Relaxed structures: HgS

Films of HgS with (110) faces were cut to different thicknesses. Each has the bulk's composition, and bare surfaces. The in-plane lattice was held at the bulk's, and all atoms relaxed.

The (110) surface of HgS (F-43m), 4.2 Å film, relaxed in PBEsol (VASP):
4
Lattice="5.8896 0 0 0 4.1646 0 0 0 15.0819" pbc="T T F"
S 1.678 0 6.317
Hg 2.739 2.082 7.183
Hg 5.684 0 7.899
S 4.623 2.082 8.765

The (110) surface of HgS (F-43m), 6.2 Å film, relaxed in PBEsol (VASP):
6
Lattice="5.8896 0 0 0 4.1646 0 0 0 17.1638" pbc="T T F"
S 1.507 0 6.353
Hg 2.696 2.082 6.921
Hg 0.247 0 8.582
S 4.598 2.082 8.582
Hg 2.696 2.082 10.243
S 1.507 0 10.811

The (110) surface of HgS (F-43m), 8.3 Å film, relaxed in PBEsol (VASP):
8
Lattice="5.8896 0 0 0 4.1646 0 0 0 19.2457" pbc="T T F"
S 1.601 0 6.316
Hg 2.692 2.082 7.12
Hg 5.882 0 8.207
S 4.549 2.082 8.76
S 1.604 0 10.486
Hg 2.937 2.082 11.039
Hg 5.637 0 12.126
S 4.546 2.082 12.929

The (110) surface of HgS (F-43m), 10.4 Å film, relaxed in PBEsol (VASP):
10
Lattice="5.8896 0 0 0 4.1646 0 0 0 21.3277" pbc="T T F"
S 1.497 0 6.339
Hg 2.642 2.082 7.006
Hg 0.127 0 8.455
S 4.535 2.082 8.623
S 1.507 0 10.664
Hg 2.979 2.082 10.664
S 4.535 2.082 12.704
Hg 0.127 0 12.873
Hg 2.642 2.082 14.321
S 1.497 0 14.989
